Relaxed structures: BaTe

Biaxial strain was applied to BaTe in the (110) plane. Positive strain is tensile. The atoms and the rest of the lattice relaxed, so that the only stress is the imposed one.

BaTe (Fm-3m), -2% biaxial strain in the (110) plane, relaxed in PBEsol (Quantum ESPRESSO):
{"group": "Immm", "cell": {"a": 4.815, "b": 4.99, "c": 6.81}, "sites": [["Ba", "2a", 0, 0, 0], ["Te", "2c", 0, 0, 0.5]]}

BaTe (Fm-3m), -2% biaxial strain in the (110) plane, relaxed in LDA (VASP):
{"group": "Immm", "cell": {"a": 4.764, "b": 4.938, "c": 6.738}, "sites": [["Ba", "2a", 0, 0, 0], ["Te", "2c", 0, 0, 0.5]]}

BaTe (Fm-3m), -2% biaxial strain in the (110) plane, relaxed in PBE+D3(BJ) (CP2K):
{"group": "Immm", "cell": {"a": 4.836, "b": 5.007, "c": 6.839}, "sites": [["Ba", "2a", 0, 0, 0], ["Te", "2c", 0, 0, 0.5]]}

BaTe (Fm-3m), -1% biaxial strain in the (110) plane, relaxed in PBEsol (Quantum ESPRESSO):
{"group": "Immm", "cell": {"a": 4.865, "b": 4.952, "c": 6.88}, "sites": [["Ba", "2a", 0, 0, 0], ["Te", "2c", 0, 0, 0.5]]}

BaTe (Fm-3m), -1% biaxial strain in the (110) plane, relaxed in LDA (VASP):
{"group": "Immm", "cell": {"a": 4.813, "b": 4.899, "c": 6.806}, "sites": [["Ba", "2a", 0, 0, 0], ["Te", "2c", 0, 0, 0.5]]}

BaTe (Fm-3m), -1% biaxial strain in the (110) plane, relaxed in PBE+D3(BJ) (CP2K):
{"group": "Immm", "cell": {"a": 4.885, "b": 4.971, "c": 6.909}, "sites": [["Ba", "2a", 0, 0, 0], ["Te", "2c", 0, 0, 0.5]]}

BaTe (Fm-3m), +1% biaxial strain in the (110) plane, relaxed in PBEsol (Quantum ESPRESSO):
{"group": "Immm", "cell": {"a": 4.877, "b": 4.963, "c": 7.018}, "sites": [["Ba", "2a", 0, 0, 0], ["Te", "2c", 0, 0, 0.5]]}

BaTe (Fm-3m), +1% biaxial strain in the (110) plane, relaxed in LDA (VASP):
{"group": "Immm", "cell": {"a": 4.824, "b": 4.91, "c": 6.944}, "sites": [["Ba", "2a", 0, 0, 0], ["Te", "2c", 0, 0, 0.5]]}

BaTe (Fm-3m), +1% biaxial strain in the (110) plane, relaxed in PBE+D3(BJ) (CP2K):
{"group": "Immm", "cell": {"a": 4.9, "b": 4.984, "c": 7.049}, "sites": [["Ba", "2a", 0, 0, 0], ["Te", "2c", 0, 0, 0.5]]}

BaTe (Fm-3m), +2% biaxial strain in the (110) plane, relaxed in PBEsol (Quantum ESPRESSO):
{"group": "Immm", "cell": {"a": 4.841, "b": 5.012, "c": 7.088}, "sites": [["Ba", "2a", 0, 0, 0], ["Te", "2c", 0, 0, 0.5]]}

BaTe (Fm-3m), +2% biaxial strain in the (110) plane, relaxed in LDA (VASP):
{"group": "Immm", "cell": {"a": 4.787, "b": 4.959, "c": 7.013}, "sites": [["Ba", "2a", 0, 0, 0], ["Te", "2c", 0, 0, 0.5]]}

BaTe (Fm-3m), +2% biaxial strain in the (110) plane, relaxed in PBE+D3(BJ) (CP2K):
{"group": "Immm", "cell": {"a": 4.866, "b": 5.033, "c": 7.118}, "sites": [["Ba", "2a", 0, 0, 0], ["Te", "2c", 0, 0, 0.5]]}

BaTe (Fm-3m), +2% biaxial strain in the (110) plane, other dimensions held, relaxed in PBEsol (Quantum ESPRESSO):
{"group": "Immm", "cell": {"a": 4.914, "b": 5.012, "c": 7.088}, "sites": [["Ba", "2a", 0, 0, 0], ["Te", "2c", 0, 0, 0.5]]}

BaTe (Fm-3m), +2% biaxial strain in the (110) plane, other dimensions held, relaxed in LDA (VASP):
{"group": "Immm", "cell": {"a": 4.861, "b": 4.959, "c": 7.013}, "sites": [["Ba", "2a", 0, 0, 0], ["Te", "2c", 0, 0, 0.5]]}

BaTe (Fm-3m), +2% biaxial strain in the (110) plane, other dimensions held, relaxed in PBE+D3(BJ) (CP2K):
{"group": "Immm", "cell": {"a": 4.935, "b": 5.033, "c": 7.118}, "sites": [["Ba", "2a", 0, 0, 0], ["Te", "2c", 0, 0, 0.5]]}
